Relaxed structures: BClBrI

In BClBrI, every B atom was replaced by Al, P or Ga. Each began in the structure of BClBrI, and the atoms and the lattice relaxed within its symmetry.

BClBrI (P21/m), relaxed in LDA (VASP):
{"group": "P2_1/m", "cell": {"a": 6.281, "b": 6.527, "c": 6.415, "beta": 119.1}, "sites": [["B", "2e", 0.1449, 0.75, 0.3298], ["Br", "2e", 0.1795, 0.75, 0.0521], ["Cl", "2e", 0.1409, 0.25, 0.6937], ["I", "2e", 0.4592, 0.75, 0.6679]]}

AlClBrI (P21/m), relaxed in rVV10 (our DFT code):
{"group": "P2_1/m", "cell": {"a": 6.656, "b": 6.683, "c": 7.022, "beta": 117.95}, "sites": [["Al", "2e", 0.1942, 0.75, 0.8447], ["Br", "2e", 0.1428, 0.25, 0.1487], ["Cl", "2e", 0.4982, 0.75, 0.1403], ["I", "2e", 0.209, 0.75, 0.4995]]}

AlClBrI (P21/m), relaxed in r2SCAN+D3(BJ) (our DFT code):
{"group": "P2_1/m", "cell": {"a": 6.71, "b": 6.813, "c": 7.095, "beta": 117.64}, "sites": [["Al", "2e", 0.1961, 0.75, 0.8436], ["Br", "2e", 0.1325, 0.25, 0.1476], ["Cl", "2e", 0.4934, 0.75, 0.1311], ["I", "2e", 0.21, 0.75, 0.5057]]}

GaClBrI (P21/m), unstable to distortion according to a learned potential, relaxed in rVV10 (our DFT code):
{"group": "P2_1/m", "cell": {"a": 6.602, "b": 6.628, "c": 7.023, "beta": 117.38}, "sites": [["Br", "2e", 0.1429, 0.25, 0.1436], ["Cl", "2e", 0.4915, 0.25, 0.8542], ["Ga", "2e", 0.1988, 0.75, 0.8411], ["I", "2e", 0.2152, 0.75, 0.4948]]}

GaClBrI (P21/m), unstable to distortion according to a learned potential, relaxed in r2SCAN+D3(BJ) (our DFT code):
{"group": "P2_1/m", "cell": {"a": 6.66, "b": 6.768, "c": 7.09, "beta": 117.14}, "sites": [["Br", "2e", 0.1313, 0.25, 0.1437], ["Cl", "2e", 0.4991, 0.25, 0.8652], ["Ga", "2e", 0.2002, 0.75, 0.8407], ["I", "2e", 0.2158, 0.75, 0.5033]]}

GaClBrI (P21/m), unstable to distortion according to a learned potential, relaxed in LDA (CP2K):
{"group": "P2_1/m", "cell": {"a": 6.396, "b": 6.416, "c": 6.917, "beta": 116.93}, "sites": [["Br", "2e", 0.1356, 0.25, 0.1415], ["Cl", "2e", 0.4797, 0.25, 0.8576], ["Ga", "2e", 0.2088, 0.75, 0.8396], ["I", "2e", 0.2213, 0.75, 0.4923]]}
